Crystal record: AuHgGa2 (Cmcm)

This crystal was derived from CuZnGa2 (P21/m) by replacing Cu by Au, then replacing Zn by Hg.

Structure relaxed by r2SCAN in our DFT code. Relaxed separately: PBEsol (our DFT code) and the machine-learned potential PET-OMat-S.

Computing times, on virtual CPUs of a shared Intel Xeon server
Method | k-points | One run
r2SCAN (our DFT code) | 11×5×11 | 3.9 min on 1 CPU
r2SCAN (GPAW) | 11×5×11 | not given
PBEsol (our DFT code) | 11×5×11 | 2.3 min on 1 CPU
TM (VASP) | 11×5×11 | not given
r2SCAN+SOC (our DFT code) | 11×5×11 | 89 s on 4 CPUs
HSE06 (our DFT code) | 9×4×9 | 88 s on 8 CPUs
PET-OMat-S | n/a | under 1 s on 1 CPU
One run is the wall time to compute the 8-atom cell from scratch, at fixed geometry with those k-points, plus any analysis of its bands, orbitals and charges, which differs between methods.

The density of states is a broadened average over interpolated bands, and can be 20% or more from the value at the Fermi level itself.

Method | Formation energy (eV/atom) | Volume per atom (Å³) | Bulk modulus (GPa) | Density of states at E_F (states/eV per atom)
r2SCAN | −0.017 | 19.65 | n/a | 0.33
PBEsol | −0.085 | 19.12 | n/a | 0.35
PET-OMat-S | −0.061 | 20.69 | 55 | n/a

It has no band gap in r2SCAN. It has none in HSE06 either.

At 0 K, PET-OMat-S finds no imaginary vibration in a supercell of 32 atoms.

The crystal is orthorhombic, Cmcm (No. 63), with a = 3.990 Å, b = 9.857 Å, c = 7.995 Å. Its sites are Au 4c (0, 0.209, 3/4); Hg 4c (0, 0.072, 1/4); Ga 8f (0, 0.365, 0.037).